Cubic YScCdAg from first principles

YScCdAg was modelled from YScAuAg (F-43m) by replacing Au by Cd.

The geometry is from r2SCAN (our DFT code, 500 eV cutoff) under symmetry constraints. Values from PBEsol (our DFT code) follow a separate relaxation.

Computing times, on virtual CPUs of a shared AMD EPYC server
Method | k-points | One run
r2SCAN (our DFT code) | 10×10×10 | 31 s on 1 CPU
r2SCAN (VASP) | 10×10×10 | not given
PBEsol (our DFT code) | 10×10×10 | 27 s on 1 CPU
rSCAN (GPAW) | 10×10×10 | not given
HSE06 (our DFT code) | 8×8×8 | 45 s on 4 CPUs
RPA@r2SCAN (VASP) | n/a | not given
One run is the wall time to compute the 4-atom cell from scratch, at fixed geometry with those k-points, plus any analysis of its bands, orbitals and charges, which differs between methods. The RPA's time for a cell covers about twenty starts of its program, on the primitive cell and several k-meshes, which count as one run.

The plasma energy is the unscreened one, from the bands' slopes on the Fermi surface, which was sampled on a fine grid of its own, and not on the k-mesh. It is not the plasmon's energy, which is shifted by transitions between bands. Among metals that have been measured, Drude fits to optical data mostly come within 10% of such values for simple and noble metals. They are up to about 40% lower for transition metals and their compounds, and lower still for strongly correlated ones. The product ρλ of resistivity and mean free path follows from the Fermi surface alone, which was sampled on a fine grid of its own, and not on the k-mesh. It assumes one mean free path λ for all electrons, and gives neither ρ nor λ by itself. The smaller it is, the less resistivity a thin film's or wire's surfaces add. As a guide to real films it is rough: among metals that have been measured, fits to resistivity against thickness match it for some, and are larger for most, at times tenfold.

{"space_group": "F-43m (No. 216)", "abc_angstrom": [7.164, 7.164, 7.164], "angles": [90, 90, 90], "sites": [["Sc", "4b", 0, 0, 0.5], ["Y", "4a", 0, 0, 0], ["Ag", "4c", 0.25, 0.25, 0.25], ["Cd", "4d", 0.25, 0.25, 0.75]]}

Property | Method and value
Formation energy (eV/atom) | r2SCAN gives −0.318, PBEsol gives −0.310
Volume per atom (Å³) | r2SCAN gives 22.98, PBEsol gives 22.22
Drude plasma energy (mean over directions), in eV | r2SCAN gives 4.54, PBEsol gives 4.21
Resistivity times mean free path, ρλ (mean over directions), in 10⁻¹⁶ Ω m² | r2SCAN gives 12.3, PBEsol gives 12.1

It has no band gap in r2SCAN, and the states at the Fermi level are mainly Sc d and Y d. It has none in HSE06 either.

At 0 K, PBEsol finds an imaginary vibration in a supercell of 864 atoms, which may only come from too few k-points, though vdW-DF3-opt1 in the program Quantum ESPRESSO finds no imaginary vibration at the zone centre. The RPA's numerical error is about 5 meV per atom in a crystal with a clear gap and 15 in one without, or at times three times that, so it doesn't resolve smaller differences. In RPA@r2SCAN (VASP), at the r2SCAN geometry, this crystal's formation energy from the elements is −0.292 eV/atom.